Computed properties of CsZnInBr2Cl4 (C2)

This crystal was built from CsZnInCl6 (P312) by replacing 33.3% of the Cl by Br in an ordered pattern.

Method
The geometry is from HSE06 (our DFT code, 420 eV cutoff) under symmetry constraints. Values from r2SCAN (our DFT code) and the machine-learned potential PET-OMAD-S follow a separate relaxation.

Computing times, on virtual CPUs of a shared AMD EPYC server
Method | k-points | One run
HSE06 (our DFT code) | 4×4×3 | 76 s on 2 CPUs
r2SCAN (our DFT code) | 5×5×4 | 98 s on 1 CPU
revTPSS (VASP) | 5×5×4 | not given
B1WC (VASP) | 3×3×2 | not given
PET-OMAD-S | n/a | under 1 s on 1 CPU
One run is the wall time to compute the 9-atom cell from scratch, at fixed geometry with those k-points, plus any analysis of its bands, orbitals and charges, which differs between methods. Semilocal runs correct the energies, forces and stresses of HSE06 (our DFT code) for a coarse k-mesh, and a single run's time leaves them out.

The formation energy's elemental references include the Br2 molecule.

Structure
The crystal is monoclinic (C2). Its primitive cell in POSCAR format:
CsZnInBr2Cl4
1.0
6.76 0 -0.2442
-3.38 5.6588 0.1221
-0.291 0 7.9985
Cl Br Zn In Cs
4 2 1 1 1
Direct
0.9862 0.3651 0.3305
0.3532 0.9825 0.3231
0.6293 0.9825 0.6769
0.3789 0.3651 0.6695
0.6102 0.626 0.2971
0.0158 0.626 0.7029
0.3279 0.6559 0.5
0.6627 0.3255 0.5
0.0358 0.0716 0

Stability
At 0 K, HSE06 finds no imaginary vibration at the zone centre.

Properties
Property | Method and value
Band gap (eV) | HSE06 gives 4.61, r2SCAN gives 3.89
Formation energy (eV/atom) | HSE06 gives −1.408, r2SCAN gives −1.531, PET-OMAD-S gives −1.315
Volume per atom (Å³) | HSE06 gives 33.95, r2SCAN gives 33.41, PET-OMAD-S gives 32.36
Bulk modulus (GPa) | PET-OMAD-S gives 17
Harmonic-mean electron mass (m_e) | r2SCAN gives 0.742
Shear modulus (GPa) | PET-OMAD-S gives 5

In HSE06 the gap is nearly direct.